Relaxed structures: ZrNbSe3Te

Biaxial strain was applied to ZrNbSe3Te in the (001) plane. Positive strain is tensile. Indices refer to the conventional cell of the ordered crystal (Pm). On the hexagonal axes of the simpler crystal in which Zr and Nb aren't told apart, (001) is of the type {0001}. The atoms and the rest of the lattice relaxed, so that the only stress is the imposed one.

ZrNbSe3Te (Pm), -3% biaxial strain in the (001) plane, relaxed in r2SCAN+rVV10:
{"group": "Pm", "cell": {"a": 6.178, "b": 3.559, "c": 12.949, "beta": 90.07}, "sites": [["Nb", "1a", 0.0007, 0, 0.5126], ["Nb", "1a", 0.9999, 0, 0.9939], ["Se", "1a", 0.3253, 0, 0.8659], ["Se", "1a", 0.674, 0, 0.1218], ["Se", "1a", 0.6757, 0, 0.6409], ["Se", "1b", 0.1581, 0.5, 0.6373], ["Se", "1b", 0.1598, 0.5, 0.1199], ["Se", "1b", 0.8402, 0.5, 0.8678], ["Te", "1a", 0.3296, 0, 0.3633], ["Te", "1b", 0.836, 0.5, 0.3654], ["Zr", "1b", 0.4998, 0.5, 0.9938], ["Zr", "1b", 0.5009, 0.5, 0.5173]]}

ZrNbSe3Te (Pm), -3% biaxial strain in the (001) plane, relaxed in rVV10:
{"group": "Pm", "cell": {"a": 6.242, "b": 3.598, "c": 13.017, "beta": 90.1}, "sites": [["Nb", "1a", 0.0007, 0, 0.5128], ["Nb", "1a", 0.9999, 0, 0.9939], ["Se", "1a", 0.3257, 0, 0.8642], ["Se", "1a", 0.6734, 0, 0.1234], ["Se", "1a", 0.6752, 0, 0.6427], ["Se", "1b", 0.1588, 0.5, 0.6394], ["Se", "1b", 0.1603, 0.5, 0.1217], ["Se", "1b", 0.8398, 0.5, 0.866], ["Te", "1a", 0.3298, 0, 0.3614], ["Te", "1b", 0.8357, 0.5, 0.3634], ["Zr", "1b", 0.4998, 0.5, 0.9938], ["Zr", "1b", 0.501, 0.5, 0.5174]]}

ZrNbSe3Te (Pm), -1.5% biaxial strain in the (001) plane, relaxed in r2SCAN+rVV10:
{"group": "Pm", "cell": {"a": 6.274, "b": 3.614, "c": 12.849, "beta": 90.07}, "sites": [["Nb", "1a", 0.0008, 0, 0.5123], ["Nb", "1a", 0.9998, 0, 0.9942], ["Se", "1a", 0.3249, 0, 0.8669], ["Se", "1a", 0.6743, 0, 0.1212], ["Se", "1a", 0.6761, 0, 0.6398], ["Se", "1b", 0.1576, 0.5, 0.6362], ["Se", "1b", 0.1596, 0.5, 0.1195], ["Se", "1b", 0.8406, 0.5, 0.8689], ["Te", "1a", 0.3294, 0, 0.3639], ["Te", "1b", 0.8363, 0.5, 0.3657], ["Zr", "1b", 0.4998, 0.5, 0.9939], ["Zr", "1b", 0.5008, 0.5, 0.5174]]}

ZrNbSe3Te (Pm), -1.5% biaxial strain in the (001) plane, relaxed in rVV10:
{"group": "Pm", "cell": {"a": 6.339, "b": 3.654, "c": 12.898, "beta": 90.1}, "sites": [["Nb", "1a", 0.0008, 0, 0.5124], ["Nb", "1a", 0.9999, 0, 0.9943], ["Se", "1a", 0.3255, 0, 0.8651], ["Se", "1a", 0.6737, 0, 0.123], ["Se", "1a", 0.6755, 0, 0.6416], ["Se", "1b", 0.1581, 0.5, 0.6383], ["Se", "1b", 0.1601, 0.5, 0.1214], ["Se", "1b", 0.8403, 0.5, 0.8669], ["Te", "1a", 0.3296, 0, 0.362], ["Te", "1b", 0.8359, 0.5, 0.3637], ["Zr", "1b", 0.4998, 0.5, 0.9939], ["Zr", "1b", 0.5007, 0.5, 0.5174]]}

ZrNbSe3Te (Pm), +1.5% biaxial strain in the (001) plane, relaxed in r2SCAN+rVV10:
{"group": "Pm", "cell": {"a": 6.465, "b": 3.724, "c": 12.653, "beta": 90.06}, "sites": [["Nb", "1a", 0.0011, 0, 0.5118], ["Nb", "1a", 0.9998, 0, 0.9948], ["Se", "1a", 0.3245, 0, 0.8691], ["Se", "1a", 0.6747, 0, 0.1198], ["Se", "1a", 0.6768, 0, 0.6376], ["Se", "1b", 0.1565, 0.5, 0.634], ["Se", "1b", 0.1592, 0.5, 0.1183], ["Se", "1b", 0.8414, 0.5, 0.871], ["Te", "1a", 0.3289, 0, 0.3651], ["Te", "1b", 0.8368, 0.5, 0.3665], ["Zr", "1b", 0.4998, 0.5, 0.9942], ["Zr", "1b", 0.5005, 0.5, 0.5177]]}

ZrNbSe3Te (Pm), +1.5% biaxial strain in the (001) plane, relaxed in rVV10:
{"group": "Pm", "cell": {"a": 6.532, "b": 3.765, "c": 12.675, "beta": 90.1}, "sites": [["Nb", "1a", 0.0011, 0, 0.5119], ["Nb", "1a", 0.9997, 0, 0.9949], ["Se", "1a", 0.3251, 0, 0.8671], ["Se", "1a", 0.6742, 0, 0.1219], ["Se", "1a", 0.6762, 0, 0.6395], ["Se", "1b", 0.1572, 0.5, 0.6362], ["Se", "1b", 0.1597, 0.5, 0.1205], ["Se", "1b", 0.841, 0.5, 0.8689], ["Te", "1a", 0.3291, 0, 0.3629], ["Te", "1b", 0.8363, 0.5, 0.3642], ["Zr", "1b", 0.4999, 0.5, 0.9942], ["Zr", "1b", 0.5004, 0.5, 0.5178]]}

ZrNbSe3Te (Pm), +3% biaxial strain in the (001) plane, relaxed in r2SCAN+rVV10:
{"group": "Pm", "cell": {"a": 6.56, "b": 3.779, "c": 12.549, "beta": 90.03}, "sites": [["Nb", "1a", 0.0022, 0, 0.5112], ["Nb", "1a", 0.9997, 0, 0.9951], ["Se", "1a", 0.3246, 0, 0.8703], ["Se", "1a", 0.6747, 0, 0.1191], ["Se", "1a", 0.6769, 0, 0.6365], ["Se", "1b", 0.1555, 0.5, 0.6328], ["Se", "1b", 0.1588, 0.5, 0.1177], ["Se", "1b", 0.842, 0.5, 0.8722], ["Te", "1a", 0.3285, 0, 0.3658], ["Te", "1b", 0.8364, 0.5, 0.3669], ["Zr", "1b", 0.4998, 0.5, 0.9943], ["Zr", "1b", 0.5008, 0.5, 0.5182]]}

ZrNbSe3Te (Pm), +3% biaxial strain in the (001) plane, relaxed in rVV10:
{"group": "Pm", "cell": {"a": 6.628, "b": 3.821, "c": 12.562, "beta": 90.09}, "sites": [["Nb", "1a", 0.0015, 0, 0.5116], ["Nb", "1a", 0.9997, 0, 0.9951], ["Se", "1a", 0.3252, 0, 0.8682], ["Se", "1a", 0.6743, 0, 0.1212], ["Se", "1a", 0.6763, 0, 0.6385], ["Se", "1b", 0.1565, 0.5, 0.6352], ["Se", "1b", 0.1596, 0.5, 0.1199], ["Se", "1b", 0.8415, 0.5, 0.8699], ["Te", "1a", 0.3288, 0, 0.3634], ["Te", "1b", 0.8363, 0.5, 0.3646], ["Zr", "1b", 0.5001, 0.5, 0.9942], ["Zr", "1b", 0.5002, 0.5, 0.5182]]}

ZrNbSe3Te (Pm), +3% biaxial strain in the (001) plane, other dimensions held, relaxed in r2SCAN+rVV10:
{"group": "Pm", "cell": {"a": 6.561, "b": 3.779, "c": 12.753, "beta": 90.07}, "sites": [["Nb", "1a", 0.0024, 0, 0.5114], ["Nb", "1a", 0.9994, 0, 0.9948], ["Se", "1a", 0.3242, 0, 0.8719], ["Se", "1a", 0.6746, 0, 0.1172], ["Se", "1a", 0.6772, 0, 0.6348], ["Se", "1b", 0.156, 0.5, 0.6312], ["Se", "1b", 0.1586, 0.5, 0.1157], ["Se", "1b", 0.8415, 0.5, 0.8737], ["Te", "1a", 0.3286, 0, 0.3679], ["Te", "1b", 0.8366, 0.5, 0.369], ["Zr", "1b", 0.4996, 0.5, 0.9942], ["Zr", "1b", 0.5011, 0.5, 0.5182]]}

ZrNbSe3Te (Pm), +3% biaxial strain in the (001) plane, other dimensions held, relaxed in rVV10:
{"group": "Pm", "cell": {"a": 6.628, "b": 3.821, "c": 12.785, "beta": 90.1}, "sites": [["Nb", "1a", 0.0016, 0, 0.5118], ["Nb", "1a", 0.9996, 0, 0.9949], ["Se", "1a", 0.3251, 0, 0.8699], ["Se", "1a", 0.6743, 0, 0.1191], ["Se", "1a", 0.6763, 0, 0.6367], ["Se", "1b", 0.1566, 0.5, 0.6334], ["Se", "1b", 0.1595, 0.5, 0.1179], ["Se", "1b", 0.8414, 0.5, 0.8715], ["Te", "1a", 0.3288, 0, 0.3656], ["Te", "1b", 0.8363, 0.5, 0.3668], ["Zr", "1b", 0.5, 0.5, 0.9941], ["Zr", "1b", 0.5004, 0.5, 0.5182]]}
